Relaxed structures: Mg2AuAg

In Mg2AuAg, one Mg atom in 16 was replaced by Li, Ca or Cd. All runs used one cell of 32 atoms, in which the atoms and the lattice relaxed.

Li substituting for Mg in Mg2AuAg (Fm-3m), 1 in 16, relaxed in r2SCAN:
{"group": "F-43m", "cell": {"a": 13.086}, "sites": [["Ag", "16e", 0.1225, 0.1225, 0.1225], ["Ag", "16e", 0.1249, 0.1249, 0.6249], ["Au", "16e", 0.1247, 0.1247, 0.8753], ["Au", "16e", 0.1247, 0.1247, 0.3753], ["Li", "4a", 0, 0, 0], ["Mg", "4b", 0, 0, 0.5], ["Mg", "4c", 0.25, 0.25, 0.25], ["Mg", "4d", 0.25, 0.25, 0.75], ["Mg", "24f", 0, 0, 0.249], ["Mg", "24g", 0.0007, 0.25, 0.25]]}

Li substituting for Mg in Mg2AuAg (Fm-3m), 1 in 16, relaxed in PBEsol:
{"group": "F-43m", "cell": {"a": 13.023}, "sites": [["Ag", "16e", 0.1225, 0.1225, 0.1225], ["Ag", "16e", 0.1249, 0.1249, 0.6249], ["Au", "16e", 0.1245, 0.1245, 0.8755], ["Au", "16e", 0.1247, 0.1247, 0.3753], ["Li", "4a", 0, 0, 0], ["Mg", "4b", 0, 0, 0.5], ["Mg", "4c", 0.25, 0.25, 0.25], ["Mg", "4d", 0.25, 0.25, 0.75], ["Mg", "24f", 0, 0, 0.2488], ["Mg", "24g", 0.0006, 0.25, 0.25]]}

Ca substituting for Mg in Mg2AuAg (Fm-3m), 1 in 16, relaxed in r2SCAN:
{"group": "F-43m", "cell": {"a": 13.222}, "sites": [["Ag", "16e", 0.1254, 0.1254, 0.6254], ["Ag", "16e", 0.1303, 0.1303, 0.1303], ["Au", "16e", 0.1252, 0.1252, 0.3748], ["Au", "16e", 0.1294, 0.1294, 0.8706], ["Ca", "4a", 0, 0, 0], ["Mg", "4b", 0, 0, 0.5], ["Mg", "4c", 0.25, 0.25, 0.25], ["Mg", "4d", 0.25, 0.25, 0.75], ["Mg", "24f", 0, 0, 0.2526], ["Mg", "24g", 0.0003, 0.25, 0.75]]}

Ca substituting for Mg in Mg2AuAg (Fm-3m), 1 in 16, relaxed in PBEsol:
{"group": "F-43m", "cell": {"a": 13.155}, "sites": [["Ag", "16e", 0.1253, 0.1253, 0.6253], ["Ag", "16e", 0.1301, 0.1301, 0.1301], ["Au", "16e", 0.1252, 0.1252, 0.3748], ["Au", "16e", 0.1292, 0.1292, 0.8708], ["Ca", "4a", 0, 0, 0], ["Mg", "4b", 0, 0, 0.5], ["Mg", "4c", 0.25, 0.25, 0.25], ["Mg", "4d", 0.25, 0.25, 0.75], ["Mg", "24f", 0, 0, 0.2518], ["Mg", "24g", 0.0003, 0.25, 0.75]]}

Cd substituting for Mg in Mg2AuAg (Fm-3m), 1 in 16, relaxed in r2SCAN:
{"group": "F-43m", "cell": {"a": 13.137}, "sites": [["Ag", "16e", 0.1247, 0.1247, 0.6247], ["Ag", "16e", 0.1261, 0.1261, 0.1261], ["Au", "16e", 0.125, 0.125, 0.375], ["Au", "16e", 0.1278, 0.1278, 0.8722], ["Cd", "4a", 0, 0, 0], ["Mg", "4b", 0, 0, 0.5], ["Mg", "4c", 0.25, 0.25, 0.25], ["Mg", "4d", 0.25, 0.25, 0.75], ["Mg", "24f", 0, 0, 0.2495], ["Mg", "24g", 0.0002, 0.25, 0.25]]}

Cd substituting for Mg in Mg2AuAg (Fm-3m), 1 in 16, relaxed in PBEsol:
{"group": "F-43m", "cell": {"a": 13.072}, "sites": [["Ag", "16e", 0.1247, 0.1247, 0.6247], ["Ag", "16e", 0.126, 0.126, 0.126], ["Au", "16e", 0.125, 0.125, 0.375], ["Au", "16e", 0.1275, 0.1275, 0.8725], ["Cd", "4a", 0, 0, 0], ["Mg", "4b", 0, 0, 0.5], ["Mg", "4c", 0.25, 0.25, 0.25], ["Mg", "4d", 0.25, 0.25, 0.75], ["Mg", "24f", 0, 0, 0.2492], ["Mg", "24g", 0.0002, 0.25, 0.25]]}
